Relaxed structures: TaNbN2

In TaNbN2, every N atom was replaced by C or P. Each began in the structure of TaNbN2, and the atoms and the lattice relaxed within its symmetry.

TaNbN2 (P4/mmm), unstable to distortion according to a learned potential, relaxed in PBE (Quantum ESPRESSO):
{"group": "P4/mmm", "cell": {"a": 3.122, "c": 4.42}, "sites": [["N", "1a", 0, 0, 0], ["N", "1d", 0.5, 0.5, 0.5], ["Nb", "1b", 0, 0, 0.5], ["Ta", "1c", 0.5, 0.5, 0]]}

TaNbC2 (P4/mmm), held on the lattice of TaNbN2, relaxed in PBE (Quantum ESPRESSO):
{"group": "P4/mmm", "cell": {"a": 3.122, "c": 4.42}, "sites": [["C", "1a", 0, 0, 0], ["C", "1d", 0.5, 0.5, 0.5], ["Nb", "1b", 0, 0, 0.5], ["Ta", "1c", 0.5, 0.5, 0]]}

TaNbC2 (P4/mmm), held on the lattice of TaNbN2, relaxed in PBEsol (VASP):
{"group": "P4/mmm", "cell": {"a": 3.094, "c": 4.382}, "sites": [["C", "1a", 0, 0, 0], ["C", "1d", 0.5, 0.5, 0.5], ["Nb", "1b", 0, 0, 0.5], ["Ta", "1c", 0.5, 0.5, 0]]}
